Relaxed structures: Mg3La3AuIn2

In Mg3La3AuIn2, one In atom in 12 was replaced by Al or Hg. All runs used one cell of 54 atoms, in which the atoms and the lattice relaxed.

Mg3La3AuIn2 (P31m), relaxed in r2SCAN:
{"group": "P31m", "cell": {"a": 7.773, "c": 4.757}, "sites": [["Au", "1a", 0, 0, 0.9998], ["In", "2b", "1/3", "2/3", 0.4998], ["La", "3c", 0, 0.4059, 0.0002], ["Mg", "3c", 0, 0.769, 0.5]]}

Mg3La3AuIn2 (P31m), relaxed in HSE06:
{"group": "P31m", "cell": {"a": 7.818, "c": 4.719}, "sites": [["Au", "1a", 0, 0, 0.9993], ["In", "2b", "1/3", "2/3", 0.5], ["La", "3c", 0, 0.4069, 0.0003], ["Mg", "3c", 0, 0.7668, 0.4999]]}

Mg3La3AuIn2 (P31m), relaxed in HSE12s:
{"group": "P31m", "cell": {"a": 7.828, "c": 4.734}, "sites": [["Au", "1a", 0, 0, 0.9994], ["In", "2b", "1/3", "2/3", 0.4999], ["La", "3c", 0, 0.4069, 0.0003], ["Mg", "3c", 0, 0.767, 0.5]]}

Al substituting for In in Mg3La3AuIn2 (P31m), 1 in 12, relaxed in r2SCAN:
{"group": "R3", "cell": {"a": 13.444, "c": 28.518}, "sites": [["Al", "3a", 0, 0, 0.2501], ["Au", "9b", 0.0001, 0.6664, 0.6667], ["Au", "9b", 0.0001, 0.6674, 0.1667], ["In", "3a", 0, 0, 0.0832], ["In", "3a", 0, 0, 0.417], ["In", "3a", 0, 0, 0.5834], ["In", "3a", 0, 0, 0.75], ["In", "3a", 0, 0, 0.9165], ["In", "9b", 0, 0.3331, 0.25], ["In", "9b", 0.0007, 0.3334, 0.0834], ["La", "9b", 0.0615, 0.1956, 0.1675], ["La", "9b", 0.0618, 0.1957, 0.3325], ["La", "9b", 0.0624, 0.198, 0.9999], ["La", "9b", 0.0625, 0.1982, 0.6667], ["La", "9b", 0.0626, 0.1981, 0.5001], ["La", "9b", 0.063, 0.1984, 0.8332], ["Mg", "9b", 0.1533, 0.743, 0.5833], ["Mg", "9b", 0.1537, 0.7438, 0.2501], ["Mg", "9b", 0.1538, 0.7441, 0.4165], ["Mg", "9b", 0.154, 0.744, 0.0835], ["Mg", "9b", 0.1541, 0.7436, 0.75], ["Mg", "9b", 0.1562, 0.7425, 0.9167]]}

Al substituting for In in Mg3La3AuIn2 (P31m), 1 in 12, relaxed in PBEsol:
{"group": "R3", "cell": {"a": 13.229, "c": 28.242}, "sites": [["Al", "3a", 0, 0, 0.5834], ["Au", "9b", 0.0001, 0.6671, 0.6666], ["Au", "9b", 0.0004, 0.6667, 0.1667], ["In", "3a", 0, 0, 0.0832], ["In", "3a", 0, 0, 0.2499], ["In", "3a", 0, 0, 0.4164], ["In", "3a", 0, 0, 0.7505], ["In", "3a", 0, 0, 0.9168], ["In", "9b", 0.0004, 0.3336, 0.25], ["In", "9b", 0.0008, 0.3334, 0.4167], ["La", "9b", 0.0611, 0.1952, 0.6659], ["La", "9b", 0.0613, 0.1953, 0.5009], ["La", "9b", 0.0622, 0.198, 0.8335], ["La", "9b", 0.0622, 0.1982, 0], ["La", "9b", 0.0625, 0.1981, 0.1666], ["La", "9b", 0.0626, 0.198, 0.3332], ["Mg", "9b", 0.1542, 0.7434, 0.9166], ["Mg", "9b", 0.1546, 0.7443, 0.5834], ["Mg", "9b", 0.1547, 0.7442, 0.4169], ["Mg", "9b", 0.1547, 0.7446, 0.7498], ["Mg", "9b", 0.1548, 0.744, 0.0833], ["Mg", "9b", 0.1567, 0.7428, 0.25]]}

Al substituting for In in Mg3La3AuIn2 (P31m), 1 in 12, relaxed in HSE06:
{"group": "R3", "cell": {"a": 13.533, "c": 28.246}, "sites": [["Al", "3a", 0, 0, 0.2501], ["Au", "9b", 0.0001, 0.6671, 0.3334], ["Au", "9b", 0.0003, 0.6669, 0.8335], ["In", "3a", 0, 0, 0.0833], ["In", "3a", 0, 0, 0.4169], ["In", "3a", 0, 0, 0.5835], ["In", "3a", 0, 0, 0.75], ["In", "3a", 0, 0, 0.9166], ["In", "9b", 0.0002, 0.3335, 0.9167], ["In", "9b", 0.0008, 0.3334, 0.0834], ["La", "9b", 0.061, 0.1953, 0.3324], ["La", "9b", 0.0613, 0.1955, 0.1675], ["La", "9b", 0.0619, 0.1977, 0.5], ["La", "9b", 0.062, 0.198, "2/3"], ["La", "9b", 0.0621, 0.198, 0.8332], ["La", "9b", 0.0624, 0.1979, 0.9998], ["Mg", "9b", 0.1549, 0.7439, 0.5833], ["Mg", "9b", 0.1553, 0.7445, 0.2501], ["Mg", "9b", 0.1553, 0.7446, 0.0835], ["Mg", "9b", 0.1554, 0.7449, 0.4165], ["Mg", "9b", 0.1556, 0.7444, 0.75], ["Mg", "9b", 0.1576, 0.7433, 0.9166]]}

Al substituting for In in Mg3La3AuIn2 (P31m), 1 in 12, relaxed in HSE12s:
{"group": "R3", "cell": {"a": 13.547, "c": 28.335}, "sites": [["Al", "3a", 0, 0, 0.5834], ["Au", "9b", 0.0001, 0.6671, 0.6667], ["Au", "9b", 0.0004, 0.6668, 0.1668], ["In", "3a", 0, 0, 0.0833], ["In", "3a", 0, 0, 0.2499], ["In", "3a", 0, 0, 0.4166], ["In", "3a", 0, 0, 0.7502], ["In", "3a", 0, 0, 0.9168], ["In", "9b", 0.0002, 0.3335, 0.25], ["In", "9b", 0.0008, 0.3334, 0.4167], ["La", "9b", 0.061, 0.1952, 0.6657], ["La", "9b", 0.0612, 0.1954, 0.5009], ["La", "9b", 0.0619, 0.1977, 0.8334], ["La", "9b", 0.062, 0.198, 0], ["La", "9b", 0.0622, 0.198, 0.1665], ["La", "9b", 0.0624, 0.1979, 0.3332], ["Mg", "9b", 0.1548, 0.7438, 0.9166], ["Mg", "9b", 0.1552, 0.7444, 0.5834], ["Mg", "9b", 0.1552, 0.7445, 0.4168], ["Mg", "9b", 0.1553, 0.7449, 0.7498], ["Mg", "9b", 0.1554, 0.7443, 0.0834], ["Mg", "9b", 0.1575, 0.7432, 0.25]]}

Hg substituting for In in Mg3La3AuIn2 (P31m), 1 in 12, relaxed in r2SCAN:
{"group": "R3", "cell": {"a": 13.46, "c": 28.454}, "sites": [["Au", "9b", 0.0004, 0.6657, 0], ["Au", "9b", 0.0012, 0.667, 0.1667], ["Hg", "3a", 0, 0, 0.2499], ["In", "3a", 0, 0, 0.0837], ["In", "3a", 0, 0, 0.4162], ["In", "3a", 0, 0, 0.5836], ["In", "3a", 0, 0, 0.7501], ["In", "3a", 0, 0, 0.9165], ["In", "9b", 0.001, 0.3334, 0.0833], ["In", "9b", 0.0014, 0.3342, 0.5834], ["La", "9b", 0.0607, 0.1966, 0.3326], ["La", "9b", 0.0617, 0.1975, 0.5001], ["La", "9b", 0.0618, 0.1973, 0.1672], ["La", "9b", 0.0626, 0.1985, 0.6669], ["La", "9b", 0.0634, 0.1984, 0.8331], ["La", "9b", 0.0636, 0.198, 0], ["Mg", "9b", 0.153, 0.7432, 0.9165], ["Mg", "9b", 0.1539, 0.7432, 0.7502], ["Mg", "9b", 0.1541, 0.7446, 0.4164], ["Mg", "9b", 0.1542, 0.7434, 0.0834], ["Mg", "9b", 0.1542, 0.7434, 0.2502], ["Mg", "9b", 0.1544, 0.7441, 0.5833]]}

Hg substituting for In in Mg3La3AuIn2 (P31m), 1 in 12, relaxed in PBEsol:
{"group": "R3", "cell": {"a": 13.235, "c": 28.237}, "sites": [["Au", "9b", 0.0002, 0.6659, 0.8333], ["Au", "9b", 0.0005, 0.6679, 0.3333], ["Hg", "3a", 0, 0, 0.25], ["In", "3a", 0, 0, 0.0831], ["In", "3a", 0, 0, 0.417], ["In", "3a", 0, 0, 0.5836], ["In", "3a", 0, 0, 0.7501], ["In", "3a", 0, 0, 0.9165], ["In", "9b", 0.0008, 0.3339, 0.5834], ["In", "9b", 0.0008, 0.3334, "1/12"], ["La", "9b", 0.0603, 0.1957, 0.3328], ["La", "9b", 0.0608, 0.1961, 0.1672], ["La", "9b", 0.0619, 0.1979, 0.5002], ["La", "9b", 0.0624, 0.1983, 0.6668], ["La", "9b", 0.0629, 0.198, 0.9999], ["La", "9b", 0.063, 0.1983, 0.8332], ["Mg", "9b", 0.1546, 0.744, 0.5833], ["Mg", "9b", 0.1547, 0.7437, 0.75], ["Mg", "9b", 0.1548, 0.7433, 0.9166], ["Mg", "9b", 0.1549, 0.7448, 0.4164], ["Mg", "9b", 0.1549, 0.7439, 0.0835], ["Mg", "9b", 0.1549, 0.7441, 0.2501]]}

Hg substituting for In in Mg3La3AuIn2 (P31m), 1 in 12, relaxed in HSE06:
{"group": "R3", "cell": {"a": 13.557, "c": 28.196}, "sites": [["Au", "9b", 0.0002, 0.6673, 0.3334], ["Au", "9b", 0.0008, 0.6672, 0.1668], ["Hg", "3a", 0, 0, 0.2495], ["In", "3a", 0, 0, 0.0847], ["In", "3a", 0, 0, 0.4152], ["In", "3a", 0, 0, 0.5834], ["In", "3a", 0, 0, 0.7501], ["In", "3a", 0, 0, 0.9168], ["In", "9b", 0.0006, 0.3336, 0.0833], ["In", "9b", 0.0019, 0.3342, 0.5834], ["La", "9b", 0.061, 0.198, 0.3326], ["La", "9b", 0.0613, 0.1987, 0.167], ["La", "9b", 0.0619, 0.1973, 0.4999], ["La", "9b", 0.0621, 0.1973, 0.0001], ["La", "9b", 0.0625, 0.1978, 0.8331], ["La", "9b", 0.0626, 0.1982, 0.6669], ["Mg", "9b", 0.1543, 0.7441, 0.9166], ["Mg", "9b", 0.1553, 0.7438, 0.7504], ["Mg", "9b", 0.1555, 0.745, 0.4165], ["Mg", "9b", 0.1557, 0.7447, 0.5833], ["Mg", "9b", 0.1558, 0.7442, 0.0832], ["Mg", "9b", 0.1558, 0.7442, 0.2502]]}

Hg substituting for In in Mg3La3AuIn2 (P31m), 1 in 12, relaxed in HSE12s:
{"group": "R3", "cell": {"a": 13.566, "c": 28.314}, "sites": [["Au", "9b", 0.0001, 0.6672, 0.3334], ["Au", "9b", 0.0001, 0.6664, 0.8334], ["Hg", "3a", 0, 0, 0.2496], ["In", "3a", 0, 0, 0.0844], ["In", "3a", 0, 0, 0.4156], ["In", "3a", 0, 0, 0.5834], ["In", "3a", 0, 0, 0.75], ["In", "3a", 0, 0, 0.9168], ["In", "9b", 0.0006, 0.3337, 0.0833], ["In", "9b", 0.0017, 0.3341, 0.5834], ["La", "9b", 0.061, 0.1978, 0.3327], ["La", "9b", 0.0613, 0.1983, 0.167], ["La", "9b", 0.0621, 0.1976, 0.8331], ["La", "9b", 0.0622, 0.1973, 0.0001], ["La", "9b", 0.0622, 0.1975, 0.5], ["La", "9b", 0.0626, 0.1983, 0.6669], ["Mg", "9b", 0.1542, 0.744, 0.9165], ["Mg", "9b", 0.1552, 0.7438, 0.7504], ["Mg", "9b", 0.1553, 0.7448, 0.4164], ["Mg", "9b", 0.1556, 0.7445, "7/12"], ["Mg", "9b", 0.1556, 0.7442, 0.2501], ["Mg", "9b", 0.1556, 0.7442, 0.0833]]}
